Relaxed structures: MgYbGa4

In MgYbGa4, one Yb atom in 6 was replaced by Ca or Sr. All runs used one cell of 36 atoms, in which the atoms and the lattice relaxed.

Ca substituting for Yb in MgYbGa4 (P-6m2), 1 in 6, relaxed in r2SCAN:
{"group": "P-62m", "cell": {"a": 7.546, "c": 13.891}, "sites": [["Ca", "1a", 0, 0, 0], ["Ga", "6i", 0, 0.3332, 0.3945], ["Ga", "6i", 0, 0.335, 0.1071], ["Ga", "6i", 0, 0.6663, 0.3496], ["Ga", "6i", 0, 0.6674, 0.1527], ["Mg", "2e", 0, 0, 0.2513], ["Mg", "4h", "1/3", "2/3", 0.2506], ["Yb", "1b", 0, 0, 0.5], ["Yb", "2c", "1/3", "2/3", 0], ["Yb", "2d", "1/3", "2/3", 0.5]]}

Ca substituting for Yb in MgYbGa4 (P-6m2), 1 in 6, relaxed in PBEsol:
{"group": "P-62m", "cell": {"a": 7.545, "c": 13.618}, "sites": [["Ca", "1a", 0, 0, 0], ["Ga", "6i", 0, 0.3327, 0.1506], ["Ga", "6i", 0, 0.3336, 0.3518], ["Ga", "6i", 0, 0.6651, 0.1078], ["Ga", "6i", 0, 0.6667, 0.3937], ["Mg", "2e", 0, 0, 0.2513], ["Mg", "4h", "1/3", "2/3", 0.2507], ["Yb", "1b", 0, 0, 0.5], ["Yb", "2c", "1/3", "2/3", 0], ["Yb", "2d", "1/3", "2/3", 0.5]]}

Sr substituting for Yb in MgYbGa4 (P-6m2), 1 in 6, relaxed in r2SCAN:
{"group": "P-62m", "cell": {"a": 7.562, "c": 14.006}, "sites": [["Ga", "6i", 0, 0.331, 0.1558], ["Ga", "6i", 0, 0.3339, 0.3512], ["Ga", "6i", 0, 0.6597, 0.1111], ["Ga", "6i", 0, 0.6669, 0.3956], ["Mg", "2e", 0, 0, 0.2544], ["Mg", "4h", "1/3", "2/3", 0.2522], ["Sr", "1a", 0, 0, 0], ["Yb", "1b", 0, 0, 0.5], ["Yb", "2c", "1/3", "2/3", 0], ["Yb", "2d", "1/3", "2/3", 0.5]]}

Sr substituting for Yb in MgYbGa4 (P-6m2), 1 in 6, relaxed in PBEsol:
{"group": "P-62m", "cell": {"a": 7.564, "c": 13.709}, "sites": [["Ga", "6i", 0, 0.3311, 0.1535], ["Ga", "6i", 0, 0.3339, 0.3534], ["Ga", "6i", 0, 0.6601, 0.1112], ["Ga", "6i", 0, 0.6669, 0.3946], ["Mg", "2e", 0, 0, 0.2541], ["Mg", "4h", "1/3", "2/3", 0.2521], ["Sr", "1a", 0, 0, 0], ["Yb", "1b", 0, 0, 0.5], ["Yb", "2c", "1/3", "2/3", 0], ["Yb", "2d", "1/3", "2/3", 0.5]]}
